Nb2TaCo3 (Cm)

This crystal was modelled from Ti2TaCo3 (Cm; itself made from Ti by substitution) by replacing Ti by Nb.

How was it computed?
The geometry is from PBEsol (420 eV cutoff) under symmetry constraints. Single-point runs followed with r2SCAN. Values from the machine-learned potential PET-OMat-S follow a separate relaxation.

Computing times, on virtual CPUs of a shared Intel Xeon (Granite Rapids) server
Method | k-points | One run
PBEsol | 9×9×4 | 52 s on 12 CPUs
r2SCAN | 9×9×4 | 6.4 min on 2 CPUs
PET-OMat-S | n/a | 1 s on 1 CPU
One run is the wall time to compute the 12-atom cell from scratch, at fixed geometry with those k-points, plus any analysis of its bands, orbitals and charges, which differs between methods.

The properties listed below are for a state with no moment on Co. The density of states is a broadened average over interpolated bands, and can be 20% or more from the value at the Fermi level itself.

Where are the atoms?
The crystal is monoclinic, Cm (No. 8), with a = 11.953 Å, b = 3.394 Å, c = 8.206 Å, β = 91.7°. Its sites are Nb 2a (0.5865, 0, 0.620), 2a (0.1048, 0, 0.893), 2a (0.7299, 0, 0.344), 2a (0.9335, 0, 0.156); Co 2a (0.5986, 0, 0.117), 2a (0.0710, 0, 0.392), 2a (0.2686, 0, 0.121), 2a (0.2430, 0, 0.609), 2a (0.7568, 0, 0.876), 2a (0.4005, 0, 0.383); Ta 2a (0.8970, 0, 0.609), 2a (0.4098, 0, 0.880).

What is known of its stability?
At 0 K, PET-OMat-S finds no imaginary vibration in a supercell of 24 atoms.

What does the calculation predict?
Formation energy (eV/atom): PBEsol gives −0.035, PET-OMat-S gives −0.011
Volume per atom (Å³): PBEsol gives 13.87, PET-OMat-S gives 14.42
Bulk modulus (GPa): PET-OMat-S gives 186
Density of states within 0.4 eV of E_F (states/eV per atom): PBEsol gives 1.03, r2SCAN gives 0.94

It has no band gap in PBEsol.